Relaxed structures: SnGeBi4Se8

Biaxial strain was applied to a sheet of SnGeBi4Se8 in its plane. Positive strain is tensile. Only the atoms relaxed in the strained cells.

A sheet of SnGeBi4Se8, relaxed in r2SCAN (VASP):
14
Lattice="7.1113 0 0 0 4.1052 0 0 0 23.6205" pbc="T T F"
Se 0 0 6.388
Se 3.55 2.053 6.391
Bi 2.366 0 7.961
Bi 5.925 2.053 7.962
Se 4.744 0 9.93
Se 1.176 2.053 9.939
Bi 7.105 0 11.903
Bi 3.555 2.053 11.884
Se 2.374 0 13.486
Se 5.914 2.053 13.502
Ge 4.769 0 16.037
Sn 1.18 2.053 15.976
Se 7.006 0 17.343
Se 3.669 2.053 17.288

A sheet of SnGeBi4Se8, +0.5% biaxial strain in its plane, relaxed in r2SCAN (VASP):
14
Lattice="7.146 0 0 0 4.1249 0 0 0 23.6205" pbc="T T F"
Se 0 0 6.422
Se 3.568 2.062 6.425
Bi 2.378 0 7.984
Bi 5.954 2.062 7.986
Se 4.767 0 9.947
Se 1.182 2.062 9.954
Bi 7.139 0 11.907
Bi 3.572 2.062 11.894
Se 2.384 0 13.484
Se 5.944 2.062 13.498
Sn 1.185 2.062 15.946
Ge 4.794 0 16
Se 3.69 2.062 17.242
Se 7.038 0 17.301

A sheet of SnGeBi4Se8, +0.5% biaxial strain in its plane, relaxed in PBE (GPAW):
14
Lattice="7.2144 0 0 0 4.1666 0 0 0 23.6205" pbc="T T F"
Se 7.211 0 6.445
Se 3.6 2.083 6.448
Bi 2.398 0 8.008
Bi 6.008 2.083 8.012
Se 4.809 0 9.978
Se 1.193 2.083 9.984
Bi 7.206 0 11.921
Bi 3.606 2.083 11.912
Se 2.403 0 13.514
Se 6.002 2.083 13.526
Ge 4.844 0 15.926
Sn 1.202 2.083 15.889
Se 7.105 0 17.246
Se 3.734 2.083 17.181

A sheet of SnGeBi4Se8, +1% biaxial strain in its plane, relaxed in r2SCAN (VASP):
14
Lattice="7.1815 0 0 0 4.1454 0 0 0 23.6205" pbc="T T F"
Se 0.001 0 6.453
Se 3.587 2.073 6.455
Bi 2.391 0 8.001
Bi 5.985 2.073 8.005
Se 4.791 0 9.96
Se 1.189 2.073 9.966
Bi 7.174 0 11.906
Bi 3.59 2.073 11.897
Se 2.395 0 13.475
Se 5.975 2.073 13.488
Sn 1.189 2.073 15.927
Ge 4.816 0 15.978
Se 3.709 2.073 17.21
Se 7.069 0 17.269

A sheet of SnGeBi4Se8, +1% biaxial strain in its plane, relaxed in PBE (GPAW):
14
Lattice="7.2503 0 0 0 4.1873 0 0 0 23.6205" pbc="T T F"
Se 7.247 0 6.475
Se 3.618 2.094 6.477
Bi 2.41 0 8.026
Bi 6.038 2.094 8.031
Se 4.833 0 9.989
Se 1.2 2.094 9.994
Bi 7.242 0 11.921
Bi 3.624 2.094 11.915
Se 2.414 0 13.506
Se 6.033 2.094 13.516
Ge 4.868 0 15.904
Sn 1.208 2.094 15.87
Se 3.754 2.094 17.149
Se 7.139 0 17.215

A sheet of SnGeBi4Se8, +2% biaxial strain in its plane, relaxed in r2SCAN (VASP):
14
Lattice="7.2526 0 0 0 4.1865 0 0 0 23.6205" pbc="T T F"
Se -0.001 0 6.524
Se 3.622 2.093 6.526
Bi 2.413 0 8.048
Bi 6.043 2.093 8.054
Se 4.837 0 9.995
Se 1.201 2.093 9.998
Bi 7.245 0 11.911
Bi 3.626 2.093 11.909
Se 2.415 0 13.465
Se 6.036 2.093 13.475
Ge 4.867 0 15.913
Sn 1.202 2.093 15.865
Se 3.75 2.093 17.123
Se 7.137 0 17.184

A sheet of SnGeBi4Se8, +2% biaxial strain in its plane, relaxed in PBE (GPAW):
14
Lattice="7.3221 0 0 0 4.2287 0 0 0 23.6205" pbc="T T F"
Se 7.318 0 6.534
Se 3.653 2.114 6.535
Bi 2.433 0 8.061
Bi 6.097 2.114 8.069
Se 4.881 0 10.011
Se 1.212 2.114 10.014
Bi 7.313 0 11.921
Bi 3.659 2.114 11.92
Se 2.435 0 13.488
Se 6.094 2.114 13.496
Sn 1.22 2.114 15.834
Ge 4.918 0 15.863
Se 3.796 2.114 17.089
Se 7.208 0 17.155
